Monoclinic HfTi2MoN4 from first principles

HfTi2MoN4 was built from Ti3MoN4 (R-3m; itself made from TiN by substitution) by replacing 33.3% of the Ti by Hf in an ordered pattern.

Method
r2SCAN: meta-GGA DFT (VASP), gave the structure
PBEsol: plane-wave DFT (VASP), relaxed for itself
PET-OMat-S: machine-learned potential, relaxed for itself

Computing times, on virtual CPUs of a shared Intel Xeon server
Method | k-points | One run
r2SCAN (VASP) | 10×6×3 | 3.3 min on 6 CPUs
PBEsol (VASP) | 10×6×3 | 5.5 min on 2 CPUs
PET-OMat-S | n/a | under 1 s on 1 CPU
One run is the wall time to compute the 16-atom cell from scratch, at fixed geometry with those k-points, plus any analysis of its bands, orbitals and charges, which differs between methods.

A machine-learned potential finds that this structure, once disturbed, distorts and gains at least 13 meV per atom. The density of states is a broadened average over interpolated bands, and can be 20% or more from the value at the Fermi level itself.

Structure
The crystal is monoclinic (P2/m). Its primitive cell in POSCAR format:
HfTi2MoN4
1.0
3.0661 0 0
0 -5.2994 0.0017
0 1.7697 -10.0515
N Hf Ti Mo
8 2 4 2
Direct
0.5 0.1128 0.8698
0 0.6333 0.8668
0.5 0.8872 0.1302
0 0.3667 0.1332
0 0.1276 0.3768
0.5 0.6241 0.3773
0 0.8724 0.6232
0.5 0.3759 0.6227
0 0.2516 0.751
0 0.7484 0.249
0.5 0.7457 0.7406
0.5 0.2543 0.2594
0.5 0 0.5
0 0.5 0.5
0 0 0
0.5 0.5 0

Properties
Property | r2SCAN | PBEsol | PET-OMat-S
Formation energy (eV/atom) | −1.544 | −1.548 | −1.387
Volume per atom (Å³) | 10.21 | 9.98 | 10.28
Bulk modulus (GPa) | n/a | n/a | 268
Density of states within 0.4 eV of E_F (states/eV per atom) | 0.45 | 0.45 | n/a

It has no band gap in r2SCAN, and the states at the Fermi level are mainly Ti d and Mo d.

Stability
At 0 K, PET-OMat-S finds it unstable, with imaginary vibration at the zone centre (down to 218i cm⁻¹).